Sn6Pb2O (P-3m1)

This crystal was derived from Ti6Pb2O (P-3m1) by replacing Ti by Sn.

We optimised the atoms and lattice with plane-wave PBEsol in VASP, keeping the symmetry. For comparison we relaxed it with the machine-learned potential PET-MAD-S 1.6.

Computing times, on virtual CPUs of a shared AMD EPYC server
Method | k-points | One run
PBEsol (VASP) | 6×6×6 | 3.4 min on 2 CPUs
r2SCAN (VASP) | 6×6×6 | 2.9 min on 6 CPUs
HLE17 (VASP) | 6×6×6 | 3.5 min on 6 CPUs
PET-MAD-S 1.6 | n/a | under 1 s on 1 CPU
One run is the wall time to compute the 9-atom cell from scratch, at fixed geometry with those k-points, plus any analysis of its bands, orbitals and charges, which differs between methods.

A machine-learned potential finds that this structure, once disturbed, distorts and gains at least 56 meV per atom. The density of states is a broadened average over interpolated bands, and can be 20% or more from the value at the Fermi level itself.

Trigonal, P-3m1 (No. 164), with a = 6.807 Å, c = 5.559 Å
O 1a (0, 0, 0)
Sn 6i (0.3361, 0.1680, 0.267)
Pb 2d (1/3, 2/3, 0.225)

Property | PBEsol | PET-MAD-S 1.6
Formation energy (eV/atom) | −0.155 | n/a
Volume per atom (Å³) | 24.79 | 26.09
Density of states at E_F (states/eV per atom) | 0.58 | n/a

It has no band gap in PBEsol.

At 0 K, PET-MAD-S 1.6 finds it unstable, with imaginary vibration at the zone centre (down to 245i cm⁻¹).